Relaxed structures: VMoB2

The V and Mo atoms of VMoB2 were arranged in different patterns on the sites that they share. All patterns used one cell of 16 atoms with 8 of these sites, and the atoms and the lattice relaxed.

VMoB2 (Pm), relaxed in r2SCAN (VASP):
{"group": "Pm", "cell": {"a": 3.1, "b": 3.025, "c": 4.408, "beta": 110.54}, "sites": [["B", "1a", 0.5574, 0, 0.1163], ["B", "1b", 0.437, 0.5, 0.8723], ["Mo", "1b", 0.1486, 0.5, 0.2978], ["V", "1a", 0.8571, 0, 0.7136]]}

VMoB2 (Pm), relaxed in PBEsol (GPAW):
{"group": "Pm", "cell": {"a": 3.086, "b": 3.012, "c": 4.389, "beta": 110.52}, "sites": [["B", "1a", 0.5578, 0, 0.1172], ["B", "1b", 0.437, 0.5, 0.8724], ["Mo", "1b", 0.1484, 0.5, 0.2975], ["V", "1a", 0.8568, 0, 0.7129]]}

VMoB2 (P-1), relaxed in r2SCAN (VASP):
{"group": "P-1", "cell": {"a": 4.332, "b": 4.344, "c": 4.409, "alpha": 75.38, "beta": 75.4, "gamma": 88.42}, "sites": [["B", "2i", 0.0917, 0.3417, 0.1246], ["B", "2i", 0.4009, 0.1527, 0.8797], ["Mo", "2i", 0.4475, 0.6989, 0.707], ["V", "2i", 0.0525, 0.8031, 0.2899]]}

VMoB2 (P-1), relaxed in PBEsol (GPAW):
{"group": "P-1", "cell": {"a": 4.313, "b": 4.323, "c": 4.39, "alpha": 75.4, "beta": 75.42, "gamma": 88.44}, "sites": [["B", "2i", 0.0918, 0.3419, 0.1246], ["B", "2i", 0.4014, 0.153, 0.8791], ["Mo", "2i", 0.4476, 0.6988, 0.7067], ["V", "2i", 0.0524, 0.8031, 0.2903]]}

VMoB2 (Cm), relaxed in PBEsol (GPAW):
{"group": "Cm", "cell": {"a": 8.777, "b": 6.024, "c": 6.19, "beta": 110.66}, "sites": [["B", "2a", 0.3093, 0, 0.7129], ["B", "2a", 0.3098, 0.5, 0.2258], ["B", "2a", 0.3114, 0, 0.2212], ["B", "2a", 0.3115, 0.5, 0.7094], ["B", "4b", 0.4333, 0.2499, 0.7762], ["B", "4b", 0.4342, 0.2509, 0.2832], ["Mo", "2a", 0.0186, 0.5, 0.5686], ["Mo", "2a", 0.0194, 0, 0.0758], ["Mo", "4b", 0.2264, 0.2495, 0.9258], ["V", "2a", 0.0174, 0, 0.5693], ["V", "2a", 0.0179, 0.5, 0.0743], ["V", "4b", 0.2262, 0.2504, 0.4252]]}

VMoB2 (Cc), relaxed in PBEsol (GPAW):
{"group": "Cc", "cell": {"a": 8.782, "b": 6.027, "c": 6.186, "beta": 110.68}, "sites": [["B", "4a", 0.0595, 0.2457, 0.7193], ["B", "4a", 0.0615, 0.2456, 0.2153], ["B", "4a", 0.181, 0.0006, 0.7785], ["B", "4a", 0.1867, 0.4997, 0.7812], ["Mo", "4a", 0.269, 0.2523, 0.5721], ["Mo", "4a", 0.4755, 0.0007, 0.4251], ["V", "4a", 0.2675, 0.2508, 0.0716], ["V", "4a", 0.4771, 0.4997, 0.4257]]}
